Relaxed structures from a DFT study of interstitial Ar in HfO2 (Pca21)

They can include metastable forms and reference structures, such as a clean host or a free molecule. Learned potentials proposed many of the starting structures, and made any amorphous part.

A periodic cell (ArHf32O64), relaxed in r2SCAN:
97
Lattice="10.4923 0 0 5.2462 -10.0601 0 5.2462 0 -10.1175" pbc="T T T"
Hf 8.08 -1.207 -10.048
Ar 13.778 -8.199 -9.206
O 9.668 -0.248 -9.064
O 11.919 -5.268 -8.961
O 19.877 -9.9 -8.86
O 17.159 -5.224 -8.882
O 14.505 -5.039 -8.925
O 9.288 -4.841 -8.904
O 12.095 -0.127 -8.875
O 6.757 -0.178 -8.757
O 11.237 -2.9 -8.389
O 11.193 -7.859 -8.295
O 16.332 -7.894 -8.291
O 8.563 -7.194 -8.335
O 5.941 -2.883 -8.329
O 8.585 -2.246 -8.282
O 13.866 -2.243 -8.349
Hf 18.217 -8.868 -7.582
Hf 10.302 -6.163 -7.63
Hf 7.691 -3.883 -7.615
Hf 12.963 -3.929 -7.642
Hf 10.405 -1.278 -7.561
Hf 5.092 -1.192 -7.586
Hf 15.567 -6.207 -7.461
Hf 12.694 -8.769 -7.151
O 13.602 -6.908 -7.161
O 14.278 -9.843 -6.4
O 11.689 -5.192 -6.385
O 9.081 -4.837 -6.369
O 9.026 -9.879 -6.331
O 6.475 -5.201 -6.346
O 14.409 -4.671 -6.333
O 11.688 -0.183 -6.34
O 6.326 -0.144 -6.216
O 12.368 -2.834 -5.882
O 7.18 -7.889 -5.805
O 9.799 -7.197 -5.826
O 7.143 -2.83 -5.804
O 4.538 -2.129 -5.769
O 9.76 -2.171 -5.747
O 15.245 -7.057 -5.46
O 12.315 -7.977 -5.344
Hf 8.038 -6.192 -5.095
Hf 13.354 -6.205 -5.136
Hf 10.672 -3.864 -5.077
Hf 5.404 -3.833 -5.072
Hf 8.028 -1.174 -5.052
Hf 13.259 -1.205 -5.09
Hf 15.931 -8.892 -5.049
Hf 10.502 -8.868 -4.908
O 11.909 -5.231 -3.857
O 9.264 -4.833 -3.857
O 9.205 -9.923 -3.77
O 14.514 -9.865 -3.832
O 6.661 -5.218 -3.843
O 14.519 -4.845 -3.819
O 6.622 -0.223 -3.768
O 11.883 -0.214 -3.801
O 8.599 -7.236 -3.355
O 5.943 -7.952 -3.257
O 11.2 -2.865 -3.273
O 5.949 -2.845 -3.28
O 3.318 -2.212 -3.305
O 8.585 -2.131 -3.261
O 13.788 -7.185 -3.199
O 11.113 -7.976 -3.084
Hf 12.95 -8.903 -2.565
Hf 5.055 -6.257 -2.59
Hf 10.344 -6.194 -2.578
Hf 12.954 -3.881 -2.553
Hf 7.679 -3.801 -2.626
Hf 7.68 -8.888 -2.544
Hf 5.045 -1.188 -2.534
Hf 10.348 -1.164 -2.533
O 6.439 -5.142 -1.38
O 9.103 -4.739 -1.376
O 14.348 -9.866 -1.285
O 9.076 -9.85 -1.272
O 11.71 -5.224 -1.303
O 3.836 -4.873 -1.306
O 6.488 -0.253 -1.275
O 1.231 -0.162 -1.231
O 7.052 -7.708 -0.948
O 9.794 -7.123 -0.831
O 4.507 -2.243 -0.829
O 12.45 -7.92 -0.712
O 4.544 -7.202 -0.717
O 1.933 -2.885 -0.716
O 7.189 -2.872 -0.749
O 9.836 -2.17 -0.738
Hf 7.98 -6.006 -0.282
Hf 10.774 -8.943 -0.069
Hf 5.399 -3.851 -0.066
Hf 5.426 -8.878 0
Hf 13.288 -6.203 -0.036
Hf 10.695 -3.873 -0.009
Hf 8.091 -1.198 -0.015

A periodic cell (ArHf32O64, charge +2), relaxed in r2SCAN:
97
Lattice="10.4923 0 0 5.2462 -10.0601 0 5.2462 0 -10.1175" pbc="T T T"
Hf 15.93 -8.872 -10.078
Hf 18.563 -6.211 -10.076
Hf 13.465 -5.833 -10.086
Hf 10.633 -3.857 -10.068
Hf 16.002 -3.782 -10.093
Hf 8.045 -1.183 -10.063
Hf 13.191 -1.243 -10.05
Hf 10.362 -9.068 -10.001
O 6.565 -0.24 -8.85
O 19.635 -9.949 -8.762
O 14.484 -9.843 -8.837
O 11.935 -5.219 -8.809
O 17.185 -5.212 -8.849
O 9.305 -4.88 -8.815
O 14.573 -4.751 -8.816
O 11.841 -0.19 -8.832
O 16.438 -7.898 -8.266
O 8.575 -7.247 -8.293
O 5.975 -2.871 -8.259
O 11.191 -2.855 -8.279
O 8.578 -2.186 -8.315
O 11.097 -7.992 -8.152
O 13.799 -7.116 -8.174
O 13.784 -2.196 -8.224
Hf 15.555 -6.227 -7.55
Hf 7.706 -3.868 -7.561
Hf 10.296 -1.178 -7.564
Hf 12.913 -8.878 -7.503
Hf 18.147 -8.903 -7.524
Hf 10.332 -6.239 -7.533
Hf 12.911 -3.863 -7.495
Hf 5.061 -1.223 -7.534
O 9.083 -9.891 -6.296
O 14.297 -9.903 -6.297
O 6.467 -5.245 -6.323
O 11.68 -5.25 -6.266
O 9.076 -4.853 -6.308
O 14.329 -4.853 -6.282
O 6.458 -0.22 -6.301
O 11.689 -0.219 -6.315
O 9.768 -2.201 -5.756
O 7.147 -7.927 -5.725
O 12.405 -7.92 -5.703
O 9.746 -7.216 -5.705
O 15.033 -7.222 -5.745
O 7.158 -2.897 -5.743
O 12.377 -2.905 -5.713
O 4.536 -2.203 -5.748
Hf 10.654 -8.914 -5.055
Hf 15.847 -8.936 -5.056
Hf 8.005 -6.178 -5.124
Hf 13.29 -1.23 -5.083
Hf 13.304 -6.222 -5.01
Hf 5.407 -3.894 -5.036
Hf 10.633 -3.879 -4.999
Hf 8.017 -1.207 -5.023
O 9.229 -9.889 -3.808
O 14.49 -9.917 -3.753
O 6.639 -5.242 -3.817
O 11.92 -5.239 -3.751
O 9.259 -4.947 -3.762
O 14.549 -4.882 -3.754
O 11.847 -0.336 -3.823
O 6.615 -0.207 -3.774
O 5.917 -8.009 -3.288
O 8.617 -7.314 -3.259
O 11.16 -7.89 -3.204
O 13.841 -7.227 -3.194
O 5.948 -2.881 -3.221
O 11.163 -2.923 -3.17
O 3.324 -2.188 -3.244
O 8.567 -2.221 -3.22
Hf 7.64 -9.094 -2.693
Hf 12.91 -8.904 -2.515
Hf 5.152 -6.27 -2.511
Hf 10.424 -6.162 -2.463
Hf 7.668 -3.893 -2.54
Hf 12.989 -3.887 -2.514
Hf 5.064 -1.198 -2.511
Hf 10.273 -1.232 -2.486
O 7.75 -6.805 -2.156
O 9.005 -9.869 -1.285
O 9.223 -4.638 -1.257
O 1.122 -0.051 -1.292
O 14.209 -9.92 -1.209
O 6.461 -5.18 -1.188
O 11.769 -5.213 -1.233
O 3.866 -4.887 -1.234
O 6.394 -0.189 -1.24
O 12.426 -7.89 -0.692
O 4.681 -7.278 -0.682
O 7.169 -2.902 -0.696
O 1.936 -2.816 -0.735
O 4.538 -2.167 -0.699
O 9.829 -7.1 -0.596
O 9.819 -2.078 -0.592
Ar 7.423 -8.137 -0.097

A periodic cell (ArHf32O64, charge +4), relaxed in r2SCAN:
97
Lattice="10.4923 0 0 5.2462 -10.0601 0 5.2462 0 -10.1175" pbc="T T T"
Hf 15.927 -3.912 -10.081
Hf 10.564 -3.843 -10.083
Hf 7.996 -1.225 -10.099
Hf 13.001 -6.075 -9.986
Ar 15.472 -7.071 -9.8
O 19.869 -9.937 -8.882
O 14.609 -9.808 -8.852
O 11.936 -0.172 -8.904
O 17.111 -5.272 -8.807
O 11.759 -5.157 -8.78
O 9.209 -4.881 -8.847
O 14.402 -4.771 -8.842
O 6.707 -0.174 -8.841
O 11.23 -7.835 -8.351
O 8.576 -7.278 -8.348
O 5.949 -2.882 -8.335
O 11.162 -2.808 -8.279
O 8.574 -2.159 -8.298
O 13.826 -2.124 -8.238
O 13.736 -7.078 -7.986
Hf 18.371 -9.037 -7.682
Hf 7.689 -3.844 -7.596
Hf 12.873 -3.786 -7.569
Hf 5.143 -1.215 -7.558
Hf 12.932 -8.864 -7.541
Hf 10.273 -6.208 -7.55
Hf 10.301 -1.149 -7.534
Hf 15.429 -6.004 -7.368
O 16.653 -7.817 -7.233
O 9.112 -9.859 -6.337
O 14.321 -9.813 -6.292
O 11.689 -5.202 -6.31
O 6.444 -5.139 -6.261
O 9.086 -4.778 -6.333
O 14.311 -4.725 -6.27
O 6.46 -0.159 -6.336
O 11.759 -0.182 -6.338
O 17.557 -7.786 -6.036
O 9.697 -7.199 -5.785
O 7.139 -2.811 -5.786
O 12.388 -2.832 -5.772
O 12.33 -7.879 -5.661
O 4.562 -2.106 -5.713
O 9.773 -2.1 -5.742
O 15.015 -7.068 -5.535
Hf 10.621 -8.922 -5.119
Hf 15.858 -8.893 -5.056
Hf 8.017 -6.026 -5.063
Hf 10.666 -3.787 -5.091
Hf 13.256 -1.159 -5.062
Hf 13.231 -6.184 -5.027
Hf 5.394 -3.799 -4.984
Hf 8.012 -1.165 -5.02
O 14.551 -9.862 -3.78
O 9.261 -9.849 -3.822
O 11.821 -5.223 -3.8
O 14.47 -4.83 -3.763
O 9.198 -4.707 -3.828
O 6.634 -0.104 -3.808
O 11.914 -0.146 -3.814
O 6.629 -5.182 -3.746
O 8.526 -7.132 -3.428
O 5.984 -7.882 -3.261
O 11.195 -2.871 -3.252
O 3.307 -2.204 -3.268
O 13.723 -7.202 -3.167
O 5.969 -2.871 -3.202
O 8.539 -2.131 -3.196
O 11.166 -7.867 -3.129
Hf 10.252 -6.029 -2.68
Hf 7.771 -8.829 -2.555
Hf 5.042 -6.216 -2.555
Hf 5.005 -1.234 -2.625
Hf 13.078 -8.966 -2.486
Hf 12.929 -3.884 -2.518
Hf 7.67 -3.828 -2.463
Hf 10.367 -1.176 -2.538
O 10.225 -8.098 -2
O 6.598 -0.49 -1.379
O 9.051 -10.027 -1.282
O 11.639 -5.305 -1.268
O 9.026 -5.117 -1.259
O 1.236 -0.176 -1.27
O 14.39 -9.937 -1.247
O 6.364 -5.237 -1.215
O 3.787 -4.869 -1.247
O 9.791 -2.29 -0.767
O 7.377 -7.863 -0.692
O 4.557 -7.256 -0.748
O 1.91 -2.911 -0.704
O 4.566 -2.154 -0.712
O 12.427 -8.094 -0.595
O 7.214 -3.009 -0.587
Hf 10.76 -9.408 -0.228
Hf 5.479 -8.909 0.001
Hf 13.319 -6.273 -0.003
Hf 8.146 -1.309 -0.003

A periodic cell (ArHf32O64, charge -2), relaxed in r2SCAN:
97
Lattice="10.4923 0 0 5.2462 -10.0601 0 5.2462 0 -10.1175" pbc="T T T"
Hf 15.934 -3.885 -10.112
Hf 8.082 -1.205 -10.074
Ar 13.8 -8.207 -9.178
O 9.681 -0.264 -9.121
O 11.989 -5.161 -8.969
O 19.882 -9.881 -8.904
O 17.177 -5.243 -8.873
O 14.535 -5.062 -8.908
O 9.303 -4.87 -8.879
O 12.097 -0.118 -8.902
O 6.717 -0.172 -8.804
O 11.315 -7.712 -8.652
O 11.225 -2.861 -8.359
O 13.867 -2.24 -8.372
O 16.336 -7.898 -8.265
O 8.602 -7.225 -8.256
O 5.944 -2.903 -8.32
O 8.561 -2.243 -8.293
Hf 18.214 -8.895 -7.592
Hf 7.73 -3.918 -7.61
Hf 12.959 -3.91 -7.625
Hf 5.102 -1.184 -7.625
Hf 10.362 -1.241 -7.562
Hf 10.364 -6.419 -7.419
Hf 15.537 -6.211 -7.448
Hf 12.518 -8.715 -7.185
O 13.523 -6.907 -7.121
O 9.05 -9.902 -6.383
O 14.302 -9.851 -6.416
O 11.693 -5.196 -6.354
O 11.706 -0.194 -6.367
O 6.462 -5.218 -6.348
O 9.071 -4.862 -6.339
O 14.405 -4.681 -6.327
O 6.423 -0.308 -6.243
O 12.365 -2.838 -5.854
O 7.208 -7.912 -5.777
O 7.172 -2.89 -5.769
O 9.755 -2.189 -5.759
O 4.531 -2.139 -5.79
O 9.792 -7.065 -5.519
O 15.251 -7.053 -5.472
Hf 15.897 -8.911 -5.093
O 12.573 -8.154 -5.103
Hf 13.341 -6.239 -5.1
Hf 10.649 -3.88 -5.078
Hf 5.403 -3.822 -5.08
Hf 8.025 -1.151 -5.101
Hf 13.273 -1.192 -5.106
Hf 10.632 -8.854 -5.032
Hf 7.993 -6.173 -5.038
O 14.507 -9.874 -3.852
O 9.202 -9.88 -3.846
O 6.624 -5.197 -3.817
O 11.891 -5.24 -3.841
O 9.232 -4.781 -3.821
O 14.504 -4.835 -3.82
O 6.593 -0.263 -3.777
O 11.854 -0.226 -3.847
O 5.908 -7.963 -3.281
O 11.19 -2.876 -3.266
O 5.921 -2.843 -3.276
O 3.3 -2.189 -3.308
O 8.572 -2.121 -3.256
O 8.515 -7.146 -3.234
O 11.088 -7.966 -3.061
O 13.795 -7.125 -3.134
Hf 7.682 -8.892 -2.606
Hf 12.922 -8.875 -2.646
Hf 5.061 -6.246 -2.58
Hf 10.311 -6.196 -2.576
Hf 12.945 -3.882 -2.554
Hf 7.661 -3.773 -2.602
Hf 5.033 -1.156 -2.563
Hf 10.331 -1.169 -2.557
O 14.328 -9.87 -1.344
O 9.07 -9.84 -1.313
O 11.704 -5.217 -1.296
O 6.421 -5.135 -1.35
O 3.828 -4.858 -1.296
O 9.072 -4.74 -1.336
O 1.247 -0.184 -1.286
O 6.479 -0.222 -1.3
O 7.077 -7.732 -1.007
O 4.536 -7.197 -0.755
O 9.819 -7.11 -0.801
O 7.173 -2.835 -0.759
O 4.505 -2.244 -0.842
O 12.469 -7.91 -0.694
O 1.93 -2.889 -0.714
O 9.841 -2.169 -0.74
Hf 7.946 -6.032 -0.261
Hf 5.449 -8.867 -0.075
Hf 10.781 -8.911 -0.091
Hf 13.333 -6.193 -0.009
Hf 5.384 -3.858 -0.004
Hf 8.087 -1.174 -0.048

A periodic cell (ArHf32O64, charge -1, atomic moments summing to 0.8 μB), relaxed in r2SCAN:
97
Lattice="10.4923 0 0 5.2462 -10.0601 0 5.2462 0 -10.1175" pbc="T T T"
Hf 8.072 -1.194 -10.058
Ar 13.752 -8.191 -9.175
O 9.662 -0.245 -9.089
O 11.931 -5.233 -8.958
O 19.866 -9.89 -8.885
O 17.163 -5.218 -8.886
O 14.506 -5.046 -8.917
O 9.296 -4.839 -8.897
O 12.087 -0.118 -8.88
O 6.723 -0.173 -8.77
O 11.184 -7.797 -8.42
O 11.23 -2.881 -8.377
O 13.861 -2.24 -8.355
O 16.323 -7.896 -8.278
O 8.549 -7.184 -8.319
O 5.936 -2.891 -8.316
O 8.567 -2.238 -8.286
Hf 18.223 -8.87 -7.589
Hf 10.31 -6.173 -7.625
Hf 7.693 -3.887 -7.604
Hf 12.962 -3.92 -7.627
Hf 5.094 -1.181 -7.599
Hf 10.385 -1.249 -7.563
Hf 15.534 -6.218 -7.447
Hf 12.582 -8.767 -7.126
O 13.541 -6.902 -7.128
O 9.061 -9.891 -6.37
O 14.303 -9.859 -6.399
O 6.469 -5.229 -6.354
O 11.684 -5.189 -6.374
O 9.077 -4.839 -6.366
O 11.71 -0.194 -6.352
O 14.408 -4.678 -6.328
O 6.423 -0.332 -6.195
O 12.376 -2.84 -5.863
O 7.199 -7.912 -5.79
O 9.819 -7.159 -5.79
O 7.176 -2.899 -5.763
O 9.767 -2.186 -5.759
O 4.536 -2.147 -5.776
O 15.25 -7.065 -5.466
O 12.485 -8.084 -5.181
Hf 15.916 -8.911 -5.07
Hf 8.042 -6.198 -5.09
Hf 13.354 -6.227 -5.109
Hf 10.668 -3.868 -5.076
Hf 5.411 -3.84 -5.074
Hf 8.037 -1.171 -5.074
Hf 13.278 -1.195 -5.103
Hf 10.598 -8.885 -4.998
O 9.262 -4.823 -3.852
O 9.211 -9.902 -3.819
O 14.509 -9.869 -3.835
O 6.658 -5.221 -3.84
O 11.909 -5.235 -3.849
O 14.521 -4.845 -3.815
O 6.613 -0.252 -3.753
O 11.873 -0.224 -3.819
O 5.927 -7.962 -3.267
O 8.573 -7.201 -3.321
O 5.935 -2.852 -3.27
O 11.199 -2.87 -3.264
O 3.313 -2.199 -3.306
O 8.59 -2.135 -3.251
O 11.099 -7.97 -3.081
O 13.8 -7.148 -3.142
Hf 7.682 -8.886 -2.579
Hf 12.932 -8.886 -2.602
Hf 5.07 -6.255 -2.581
Hf 10.334 -6.2 -2.578
Hf 12.956 -3.877 -2.554
Hf 7.674 -3.796 -2.627
Hf 5.041 -1.167 -2.553
Hf 10.341 -1.163 -2.538
O 6.436 -5.129 -1.368
O 9.093 -4.735 -1.365
O 14.336 -9.862 -1.309
O 9.069 -9.838 -1.295
O 11.706 -5.217 -1.302
O 3.835 -4.853 -1.298
O 1.237 -0.162 -1.251
O 6.478 -0.235 -1.277
O 7.056 -7.707 -0.975
O 9.796 -7.115 -0.813
O 7.182 -2.853 -0.754
O 4.501 -2.23 -0.833
O 12.448 -7.91 -0.709
O 4.542 -7.185 -0.719
O 1.929 -2.88 -0.714
O 9.838 -2.161 -0.73
Hf 7.97 -6.011 -0.277
Hf 10.762 -8.924 -0.077
Hf 5.398 -3.833 -0.056
Hf 5.426 -8.864 -0.025
Hf 13.29 -6.196 -0.037
Hf 10.692 -3.873 -0.001
Hf 8.084 -1.178 -0.026

A periodic cell (ArHf32O64, charge +1, atomic moments summing to 0.9 μB), relaxed in r2SCAN:
97
Lattice="10.4923 0 0 5.2462 -10.0601 0 5.2462 0 -10.1175" pbc="T T T"
Hf 10.664 -8.878 -10.11
Hf 8.083 -1.191 -10.06
Ar 13.753 -8.171 -9.193
O 9.649 -0.219 -9.056
O 19.871 -9.892 -8.852
O 11.939 -5.276 -8.943
O 17.17 -5.217 -8.873
O 14.508 -5.049 -8.924
O 9.293 -4.839 -8.898
O 12.084 -0.126 -8.872
O 6.743 -0.187 -8.754
O 11.235 -2.906 -8.375
O 13.862 -2.239 -8.352
O 16.352 -7.877 -8.32
O 11.236 -7.849 -8.27
O 8.579 -7.2 -8.341
O 5.939 -2.895 -8.316
O 8.586 -2.235 -8.289
Hf 18.22 -8.869 -7.587
Hf 10.299 -6.166 -7.622
Hf 7.711 -3.868 -7.606
Hf 12.969 -3.912 -7.632
Hf 10.396 -1.279 -7.575
Hf 5.075 -1.205 -7.589
Hf 15.66 -6.146 -7.537
Hf 12.674 -8.862 -7.15
O 13.731 -6.98 -7.089
O 14.288 -9.866 -6.386
O 11.716 -5.227 -6.372
O 9.096 -4.837 -6.363
O 9.024 -9.879 -6.324
O 6.492 -5.203 -6.334
O 14.415 -4.698 -6.337
O 11.7 -0.212 -6.344
O 6.322 -0.179 -6.205
O 12.375 -2.858 -5.867
O 7.138 -7.881 -5.818
O 9.777 -7.204 -5.828
O 7.151 -2.843 -5.795
O 4.53 -2.142 -5.777
O 9.765 -2.175 -5.745
O 15.161 -7.12 -5.62
O 12.306 -7.973 -5.381
Hf 15.936 -8.975 -5.07
Hf 8.041 -6.199 -5.085
Hf 13.306 -6.164 -5.095
Hf 10.669 -3.863 -5.071
Hf 5.405 -3.834 -5.068
Hf 13.27 -1.217 -5.086
Hf 8.027 -1.197 -5.026
Hf 10.501 -8.861 -4.905
O 9.26 -4.833 -3.852
O 9.203 -9.924 -3.769
O 14.518 -9.874 -3.825
O 6.654 -5.219 -3.838
O 11.902 -5.22 -3.836
O 14.525 -4.866 -3.823
O 6.623 -0.214 -3.764
O 11.877 -0.213 -3.805
O 8.601 -7.238 -3.352
O 5.934 -7.908 -3.347
O 11.195 -2.862 -3.266
O 5.949 -2.837 -3.286
O 3.322 -2.215 -3.304
O 13.799 -7.185 -3.229
O 8.586 -2.132 -3.246
O 11.119 -7.96 -3.095
Hf 7.67 -8.879 -2.556
Hf 12.95 -8.894 -2.567
Hf 5.065 -6.255 -2.563
Hf 10.339 -6.188 -2.567
Hf 7.671 -3.8 -2.623
Hf 12.952 -3.866 -2.535
Hf 5.048 -1.181 -2.531
Hf 10.345 -1.168 -2.518
O 6.435 -5.127 -1.37
O 9.101 -4.725 -1.371
O 14.346 -9.856 -1.281
O 9.066 -9.833 -1.276
O 11.706 -5.216 -1.29
O 3.832 -4.867 -1.301
O 6.484 -0.242 -1.275
O 1.226 -0.144 -1.232
O 7.03 -7.694 -0.975
O 9.784 -7.117 -0.827
O 4.503 -2.234 -0.822
O 12.447 -7.907 -0.727
O 4.539 -7.202 -0.717
O 1.926 -2.87 -0.717
O 7.182 -2.86 -0.747
O 9.834 -2.157 -0.725
Hf 7.975 -5.996 -0.293
Hf 10.769 -8.929 -0.074
Hf 5.398 -3.839 -0.057
Hf 13.291 -6.202 -0.036
Hf 10.694 -3.854 -0.012
Hf 8.078 -1.185 -0.019

A periodic cell (ArHf32O64, charge +3, atomic moments summing to 0.9 μB), relaxed in r2SCAN:
97
Lattice="10.4923 0 0 5.2462 -10.0601 0 5.2462 0 -10.1175" pbc="T T T"
Hf 15.914 -8.874 -10.061
Hf 18.559 -6.212 -10.058
Hf 10.659 -3.88 -10.078
Hf 16.019 -3.761 -10.08
Hf 10.35 -9.064 -9.999
Hf 13.495 -5.781 -9.965
Hf 13.176 -1.255 -10.029
Hf 8.047 -1.179 -10.025
O 6.572 -0.186 -8.854
O 14.465 -9.807 -8.813
O 11.925 -5.166 -8.786
O 17.175 -5.194 -8.828
O 9.296 -4.856 -8.83
O 14.587 -4.682 -8.756
O 11.832 -0.168 -8.821
O 19.629 -9.928 -8.745
O 11.136 -7.931 -8.25
O 16.425 -7.877 -8.27
O 8.565 -7.228 -8.299
O 5.981 -2.812 -8.273
O 11.178 -2.82 -8.284
O 8.569 -2.135 -8.262
O 13.782 -7.098 -8.204
O 13.762 -2.158 -8.189
Hf 10.334 -6.22 -7.561
Hf 7.693 -3.818 -7.574
Hf 12.895 -8.859 -7.517
Hf 18.133 -8.881 -7.524
Hf 15.551 -6.23 -7.523
Hf 12.89 -3.819 -7.454
Hf 5.057 -1.195 -7.521
Hf 10.295 -1.152 -7.535
O 9.058 -9.858 -6.263
O 14.294 -9.858 -6.265
O 6.439 -5.183 -6.329
O 11.662 -5.23 -6.251
O 9.086 -4.771 -6.331
O 14.307 -4.848 -6.264
O 6.434 -0.187 -6.296
O 11.679 -0.171 -6.297
O 17.564 -7.831 -5.789
O 9.735 -7.206 -5.817
O 4.523 -2.206 -5.754
O 12.364 -7.891 -5.718
O 15.019 -7.213 -5.72
O 7.141 -2.87 -5.73
O 12.352 -2.892 -5.686
O 9.775 -2.168 -5.721
Hf 7.981 -6.084 -5.221
Hf 13.295 -1.231 -5.084
Hf 10.623 -8.877 -5.041
Hf 15.84 -8.919 -5.008
Hf 13.276 -6.21 -5.016
Hf 5.388 -3.877 -5.014
Hf 10.617 -3.868 -4.977
Hf 8.014 -1.186 -5.018
O 9.261 -9.984 -3.776
O 8.412 -7.619 -3.809
O 6.653 -5.297 -3.795
O 9.255 -5.038 -3.769
O 14.532 -4.881 -3.752
O 11.812 -0.386 -3.841
O 6.62 -0.205 -3.758
O 14.49 -9.905 -3.72
O 11.923 -5.237 -3.729
O 11.099 -7.882 -3.197
O 13.826 -7.247 -3.21
O 5.945 -2.924 -3.19
O 3.318 -2.199 -3.229
O 8.558 -2.249 -3.225
O 5.999 -8.001 -3.137
O 11.146 -2.954 -3.123
Hf 7.643 -9.265 -2.653
Hf 12.888 -8.91 -2.494
O 8.543 -7.254 -2.492
Hf 5.078 -6.271 -2.502
Hf 7.678 -3.928 -2.532
Hf 13.001 -3.877 -2.498
Hf 10.24 -1.262 -2.47
Hf 5.087 -1.235 -2.477
Hf 10.479 -6.129 -2.403
O 9.242 -4.668 -1.251
O 1.127 -0.136 -1.266
O 9.024 -9.898 -1.236
O 14.197 -9.927 -1.192
O 6.585 -5.335 -1.226
O 11.811 -5.202 -1.201
O 3.916 -4.883 -1.238
O 6.401 -0.21 -1.218
O 12.386 -7.876 -0.703
O 4.605 -7.285 -0.683
O 7.177 -2.949 -0.689
O 1.954 -2.823 -0.698
O 4.546 -2.189 -0.662
O 9.787 -2.096 -0.58
O 9.815 -7.066 -0.516
Ar 7.326 -7.987 -0.36

A periodic cell (ArHf32O64, charge +4), relaxed in r2SCAN:
97
Lattice="10.4923 0 0 5.2462 -10.0601 0 5.2462 0 -10.1175" pbc="T T T"
Hf 15.819 -8.8 -10.112
Hf 13.26 -6.151 -10.105
Hf 18.469 -6.193 -10.113
Ar 18.736 -9.413 -9.095
O 17.12 -5.262 -8.851
O 9.291 -4.803 -8.855
O 14.523 -4.841 -8.851
O 11.566 -1.324 -8.907
O 5.396 -0.284 -8.932
O 6.853 -0.124 -8.855
O 14.515 -9.82 -8.803
O 11.884 -5.095 -8.846
O 11.185 -7.837 -8.42
O 6.006 -2.936 -8.382
O 11.27 -2.708 -8.449
O 13.939 -2.169 -8.376
O 13.827 -7.164 -8.32
O 8.601 -2.198 -8.347
O 16.509 -7.975 -8.219
O 8.503 -7.04 -8.209
Hf 10.312 -6.178 -7.608
Hf 15.562 -6.226 -7.592
Hf 7.697 -3.895 -7.618
Hf 13.024 -3.855 -7.577
Hf 12.929 -8.743 -7.505
Hf 10.127 -1.094 -7.421
Hf 5.232 -1.523 -7.233
Hf 18.231 -8.433 -6.915
O 9.019 -9.963 -6.392
O 16.854 -10.023 -6.366
O 6.486 -5.231 -6.306
O 11.691 -5.185 -6.338
O 14.329 -4.855 -6.328
O 9.105 -4.802 -6.298
O 6.401 -0.126 -6.281
O 14.195 -9.861 -6.241
O 6.907 -2.699 -5.98
O 9.5 -7.364 -5.913
O 12.269 -2.757 -5.928
O 12.243 -7.781 -5.819
O 14.931 -7.232 -5.825
O 9.642 -2.185 -5.736
O 4.349 -2.312 -5.642
O 6.973 -7.744 -5.297
Hf 10.661 -3.837 -5.066
Hf 10.617 -8.883 -5.023
Hf 13.236 -6.183 -5.045
Hf 5.381 -3.95 -4.999
Hf 7.939 -1.194 -4.979
Hf 13.175 -1.176 -5.046
Hf 15.723 -8.86 -4.921
Hf 8.066 -6.057 -4.947
O 9.213 -9.862 -3.832
O 6.598 -5.238 -3.766
O 11.861 -5.211 -3.803
O 14.467 -4.86 -3.789
O 9.268 -4.814 -3.777
O 11.82 -0.182 -3.832
O 14.429 -9.923 -3.744
O 6.583 -0.183 -3.735
O 11.172 -7.889 -3.264
O 13.8 -7.271 -3.313
O 5.952 -2.857 -3.302
O 11.214 -2.833 -3.318
O 8.588 -7.168 -3.216
O 8.523 -2.201 -3.236
O 3.283 -2.128 -3.221
O 5.834 -8.007 -2.999
Hf 7.716 -8.899 -2.581
Hf 12.909 -8.91 -2.463
Hf 4.996 -6.244 -2.511
Hf 10.329 -6.21 -2.506
Hf 7.687 -3.9 -2.542
Hf 12.913 -3.833 -2.535
Hf 5.056 -1.172 -2.539
Hf 10.336 -1.175 -2.539
O 9.126 -9.855 -1.278
O 6.41 -5.312 -1.268
O 11.697 -5.216 -1.273
O 3.8 -4.87 -1.278
O 9.047 -4.882 -1.27
O 1.296 -0.241 -1.293
O 14.372 -9.951 -1.242
O 6.475 -0.201 -1.134
O 9.763 -2.322 -0.86
O 7.257 -7.882 -0.75
O 12.33 -7.833 -0.763
O 7.098 -3.006 -0.789
O 4.53 -2.237 -0.809
O 4.45 -7.21 -0.698
O 9.783 -7.163 -0.676
O 1.908 -2.881 -0.73
Hf 5.575 -8.767 -0.19
Hf 8.082 -1.488 -0.16
Hf 5.338 -3.954 -0.104
Hf 2.883 -1.25 -0.076
Hf 10.671 -3.911 -0.011
